Relaxed structures: GeSi2N4

Biaxial strain was applied to GeSi2N4 in the (010) plane. Positive strain is tensile. Indices refer to the conventional cell of the ordered crystal (Cc). On the cubic axes of the simpler crystal in which Si and Ge aren't told apart, (010) is of the type {110}. The atoms and the rest of the lattice relaxed, so that the only stress is the imposed one.

GeSi2N4 (Cc), relaxed in PBE (GPAW):
{"group": "Cc", "cell": {"a": 6.6, "b": 9.424, "c": 5.741, "beta": 124.98}, "sites": [["Ge", "4a", 0.313, 0.0664, 0.1265], ["N", "4a", 0.217, 0.2796, 0.4976], ["N", "4a", 0.3132, 0.2604, 0.0598], ["N", "4a", 0.4809, 0.0339, 0.5117], ["N", "4a", 0.4893, 0.4976, 0.931], ["Si", "4a", 0.2517, 0.3758, 0.2539], ["Si", "4a", 0.4349, 0.3137, 0.8695]]}

GeSi2N4 (Cc), -1% biaxial strain in the (010) plane, relaxed in PBE (GPAW):
{"group": "Cc", "cell": {"a": 6.535, "b": 9.48, "c": 5.683, "beta": 124.96}, "sites": [["Ge", "4a", 0.3125, 0.0679, 0.1249], ["N", "4a", 0.2183, 0.279, 0.4983], ["N", "4a", 0.3123, 0.2608, 0.0597], ["N", "4a", 0.4811, 0.033, 0.5107], ["N", "4a", 0.4888, 0.4974, 0.9318], ["Si", "4a", 0.2511, 0.3761, 0.2542], ["Si", "4a", 0.436, 0.3146, 0.8704]]}

GeSi2N4 (Cc), -0.5% biaxial strain in the (010) plane, relaxed in PBE (GPAW):
{"group": "Cc", "cell": {"a": 6.568, "b": 9.452, "c": 5.711, "beta": 124.96}, "sites": [["Ge", "4a", 0.3127, 0.0671, 0.1258], ["N", "4a", 0.2176, 0.2793, 0.4979], ["N", "4a", 0.3128, 0.2606, 0.0598], ["N", "4a", 0.481, 0.0335, 0.5112], ["N", "4a", 0.489, 0.4975, 0.9314], ["Si", "4a", 0.2514, 0.376, 0.254], ["Si", "4a", 0.4355, 0.3141, 0.8699]]}

GeSi2N4 (Cc), +0.5% biaxial strain in the (010) plane, relaxed in PBE (GPAW):
{"group": "Cc", "cell": {"a": 6.634, "b": 9.395, "c": 5.769, "beta": 124.96}, "sites": [["Ge", "4a", 0.3131, 0.0657, 0.1273], ["N", "4a", 0.2165, 0.2799, 0.4973], ["N", "4a", 0.3136, 0.2602, 0.0599], ["N", "4a", 0.4808, 0.0344, 0.5122], ["N", "4a", 0.4895, 0.4977, 0.9305], ["Si", "4a", 0.2519, 0.3756, 0.2538], ["Si", "4a", 0.4345, 0.3132, 0.8691]]}

GeSi2N4 (Cc), +1% biaxial strain in the (010) plane, relaxed in PBE (GPAW):
{"group": "Cc", "cell": {"a": 6.667, "b": 9.368, "c": 5.797, "beta": 124.96}, "sites": [["Ge", "4a", 0.3133, 0.065, 0.1279], ["N", "4a", 0.2159, 0.2803, 0.4971], ["N", "4a", 0.3141, 0.2601, 0.0599], ["N", "4a", 0.4807, 0.0349, 0.5126], ["N", "4a", 0.4898, 0.4978, 0.9301], ["Si", "4a", 0.2521, 0.3755, 0.2536], ["Si", "4a", 0.434, 0.3128, 0.8687]]}

GeSi2N4 (Cc), +1% biaxial strain in the (010) plane, other dimensions held, relaxed in PBE (GPAW):
{"group": "Cc", "cell": {"a": 6.667, "b": 9.42, "c": 5.797, "beta": 124.96}, "sites": [["Ge", "4a", 0.3132, 0.0654, 0.1275], ["N", "4a", 0.2159, 0.2805, 0.4973], ["N", "4a", 0.3147, 0.2602, 0.0608], ["N", "4a", 0.4803, 0.0351, 0.5123], ["N", "4a", 0.4896, 0.4977, 0.9295], ["Si", "4a", 0.2519, 0.3756, 0.2536], ["Si", "4a", 0.4344, 0.3131, 0.8691]]}
